Relaxed structures: Bi2InFeO6

One point defect at a time was put into Bi2InFeO6: O vacancy (4-fold site); Bi vacancy (site 1 of 2). The perfect cell has 30 atoms. Its lattice was held, and the atoms relaxed.

Bi2InFeO6 (R3), spin-polarized, relaxed in r2SCAN (VASP):
{"group": "R3", "cell": {"a": 5.73, "c": 14.264}, "sites": [["Bi", "3a", 0, 0, 0.5011], ["Bi", "3a", 0, 0, 0.9989], ["Fe", "3a", 0, 0, 0.7799], ["In", "3a", 0, 0, 0.2799], ["O", "9b", 0.0133, 0.4282, 0.0541], ["O", "9b", 0.0379, 0.6079, 0.5504]]}

A neutral O vacancy (4-fold site) in Bi2InFeO6 (R3), 30-atom cell, spin-polarized, relaxed in r2SCAN (VASP):
29
Lattice="-2.865 4.9624 0 2.865 4.9624 0 0 0 -14.2643" pbc="T T T"
O -1.129 2.135 -13.459
O 1.604 2.889 -13.455
O -0.412 4.898 -13.483
Fe 0.025 6.619 -12.646
Bi -0.004 3.311 -11.872
O 0.996 5.479 -11.129
O -1.553 6.335 -11.135
O 0.474 8.101 -11.147
In 2.833 4.978 -10.251
Bi -0.057 6.641 -9.525
O -1.316 4.582 -8.756
O 1.677 3.823 -8.684
O -0.426 1.606 -8.643
Fe -0.113 3.418 -7.897
Bi 2.704 5.022 -7.069
O -1.373 2.879 -6.388
O 0.52 4.752 -6.432
In -0.38 6.722 -5.807
Bi -0.129 3.341 -4.676
O -1.099 5.342 -4.028
O 1.703 6.209 -3.983
O -0.303 8.192 -3.994
Fe -2.836 4.943 -3.135
Bi 0.107 6.61 -2.472
O 0.564 1.434 -1.65
O 1.413 4.614 -1.674
O -1.771 3.746 -1.647
In 0.074 3.28 -0.756
Bi -2.788 4.939 -0.044

A neutral O vacancy (4-fold site) in Bi2InFeO6 (R3), 30-atom cell, spin-polarized, relaxed in PBEsol (VASP):
29
Lattice="-2.8544 4.944 0 2.8544 4.944 0 0 0 -14.2015" pbc="T T T"
O -1.11 2.092 -13.404
O 1.629 2.917 -13.423
O -0.459 4.889 -13.422
Fe 0.022 6.599 -12.596
Bi 0.009 3.317 -11.793
O 1.007 5.428 -11.088
O -1.513 6.362 -11.079
O 0.549 8.084 -11.095
In 0.006 0.035 -10.204
Bi -0.001 6.632 -9.439
O -1.233 4.604 -8.707
O -0.405 1.6 -8.605
O 1.752 3.759 -8.647
Fe -0.037 3.391 -7.876
Bi 2.829 4.962 -7.008
O -1.411 2.955 -6.384
O 0.612 4.648 -6.382
In -0.288 6.635 -5.756
Bi -0.115 3.332 -4.635
O -1.153 5.27 -4.015
O 1.595 6.199 -4.023
O -0.463 8.169 -3.975
Fe 2.796 4.939 -3.158
Bi 0.018 6.595 -2.428
O 0.537 1.441 -1.689
O 1.336 4.647 -1.667
O -1.838 3.7 -1.65
In 0.022 3.27 -0.755
Bi -2.83 4.921 -0.029

A neutral Bi vacancy (site 1 of 2) in Bi2InFeO6 (R3), 30-atom cell, spin-polarized, relaxed in r2SCAN (VASP):
29
Lattice="-2.865 4.9624 0 2.865 4.9624 0 0 0 -14.2643" pbc="T T T"
O -1.319 2.332 -13.477
O 1.505 2.655 -13.477
O -0.186 4.938 -13.477
Fe 0 6.617 -12.656
Bi 0 3.308 -11.921
O 1.031 5.515 -11.175
O -1.47 6.274 -11.175
O 0.439 8.061 -11.175
In 0 0 -10.287
Bi 0 6.617 -9.52
O -0.407 1.594 -8.724
O 1.688 3.813 -8.724
O -1.281 4.517 -8.724
Fe 0 3.308 -7.837
Bi 0 0 -7.097
O 1.022 2.153 -6.37
O -1.511 3.001 -6.37
O 0.49 4.771 -6.37
In 0 6.617 -5.49
Bi 0 3.308 -4.668
O -1.216 5.44 -3.948
O 1.627 6.152 -3.948
O -0.411 8.258 -3.948
Fe 0 0 -2.843
Bi 0 6.617 -2.347
O 0.462 1.526 -1.923
O -1.775 3.8 -1.923
O 1.313 4.599 -1.923
In 0 3.308 -0.753

A neutral Bi vacancy (site 1 of 2) in Bi2InFeO6 (R3), 30-atom cell, spin-polarized, relaxed in PBEsol (VASP):
29
Lattice="-2.8544 4.944 0 2.8544 4.944 0 0 0 -14.2015" pbc="T T T"
O -1.326 2.298 -13.42
O 1.527 2.647 -13.42
O -0.201 4.943 -13.42
Fe 0 6.592 -12.601
Bi 0 3.296 -11.847
O 1.002 5.464 -11.129
O -1.478 6.288 -11.129
O 0.476 8.024 -11.129
In 0 0 -10.244
Bi 0 6.592 -9.447
O -0.443 1.597 -8.688
O 1.693 3.761 -8.688
O -1.25 4.53 -8.688
Fe 0 3.296 -7.806
Bi 0 0 -7.031
O 0.993 2.119 -6.344
O -1.516 3.025 -6.344
O 0.523 4.745 -6.344
In 0 6.592 -5.472
Bi 0 3.296 -4.599
O -1.209 5.388 -3.942
O 1.647 6.147 -3.942
O -0.438 8.241 -3.942
Fe 0 0 -2.854
Bi 0 6.592 -2.327
O 0.48 1.518 -1.928
O -1.78 3.769 -1.928
O 1.3 4.601 -1.928
In 0 3.296 -0.75
